Relaxed structures: V8W

Films of V8W were cut with (100) or (101) faces. Each has the bulk's composition, and bare surfaces. Indices refer to the conventional cell of the ordered crystal (I4/mmm). On the cubic axes of the simpler crystal in which V and W aren't told apart, (100) is of the type {100} and (101) is of the type {310}. The in-plane lattice was held at the bulk's, and all atoms relaxed.

V8W (I4/mmm), relaxed in r2SCAN+SOC:
{"group": "I4/mmm", "cell": {"a": 9.01, "c": 3.004}, "sites": [["V", "8h", 0.169, 0.169, 0.5], ["V", "8i", 0, 0.3372, 0], ["W", "2a", 0, 0, 0]]}

The (100) surface of V8W (I4/mmm), 8.9 Å film, relaxed in r2SCAN:
18
Lattice="3.0033 0 0 0 9.0106 0 0 0 20.4988" pbc="T T F"
V 0 0 6.681
V 0 2.888 6.651
V 0 6.122 6.651
V 1.502 1.485 8
W 1.502 4.505 7.956
V 1.502 7.525 8
V 0 0 9.468
V 0 3 9.487
V 0 6.011 9.487
V 1.502 1.506 11.011
V 1.502 4.505 11.031
V 1.502 7.505 11.011
W 0 0 12.543
V 0 3.02 12.498
V 0 5.991 12.498
V 1.502 1.617 13.848
V 1.502 4.505 13.818
V 1.502 7.393 13.848

The (100) surface of V8W (I4/mmm), 8.9 Å film, relaxed in PBEsol:
18
Lattice="2.9824 0 0 0 8.9445 0 0 0 20.4988" pbc="T T F"
V 0 0 6.69
V 0 2.845 6.67
V 0 6.099 6.67
V 1.491 1.469 8.025
W 1.491 4.472 7.968
V 1.491 7.475 8.025
V 0 0 9.481
V 0 2.976 9.49
V 0 5.968 9.49
V 1.491 1.496 11.009
V 1.491 4.472 11.018
V 1.491 7.449 11.009
W 0 0 12.531
V 0 3.003 12.473
V 0 5.941 12.473
V 1.491 1.627 13.829
V 1.491 4.472 13.809
V 1.491 7.317 13.829

The (100) surface of V8W (I4/mmm), 8.9 Å film, relaxed in r2SCAN+SOC:
18
Lattice="3.004 0 0 0 9.0097 0 0 0 20.4988" pbc="T T F"
V 0 0 6.677
V 0 2.884 6.653
V 0 6.126 6.653
V 1.502 1.485 8.002
W 1.502 4.505 7.956
V 1.502 7.525 8.002
V 0 0 9.469
V 0 2.999 9.488
V 0 6.01 9.488
V 1.502 1.505 11.011
V 1.502 4.505 11.03
V 1.502 7.504 11.011
W 0 0 12.543
V 0 3.02 12.497
V 0 5.99 12.497
V 1.502 1.621 13.846
V 1.502 4.505 13.822
V 1.502 7.388 13.846

The (101) surface of V8W (I4/mmm), 11.3 Å film, relaxed in r2SCAN+SOC:
36
Lattice="6.5455 -0.0006 0 -0.3441 6.5364 0 0 0 23.3806" pbc="T T F"
V 1.855 0.293 6.683
V 3.916 2.494 6.692
V 6.006 4.668 6.683
W 5.962 0.554 7.37
V 1.519 2.717 7.43
V 3.567 4.877 7.43
V 3.467 0.83 8.353
V 5.554 3.03 8.353
V 1.076 5.189 8.364
V 1.087 1.056 9.303
V 3.127 3.243 9.283
V 5.204 5.395 9.303
W 5.2 1.276 10.271
V 0.737 3.475 10.297
V 2.77 5.618 10.297
V 2.742 1.51 11.216
V 4.838 3.719 11.216
V 0.37 5.859 11.238
V 2.396 3.937 12.142
V 0.368 1.749 12.165
V 4.474 6.076 12.165
W 4.456 1.982 13.11
V -0.004 4.178 13.084
V 2.029 6.32 13.084
V 6.528 0.016 14.098
V 2.023 2.203 14.078
V 4.108 4.4 14.078
V 4.101 0.229 15.027
V 6.188 2.428 15.027
V 1.689 4.607 15.016
V 1.591 0.542 15.95
W 3.694 2.705 16.01
V 5.744 4.918 15.95
V 5.739 0.765 16.688
V 1.255 2.967 16.697
V 3.305 5.127 16.697
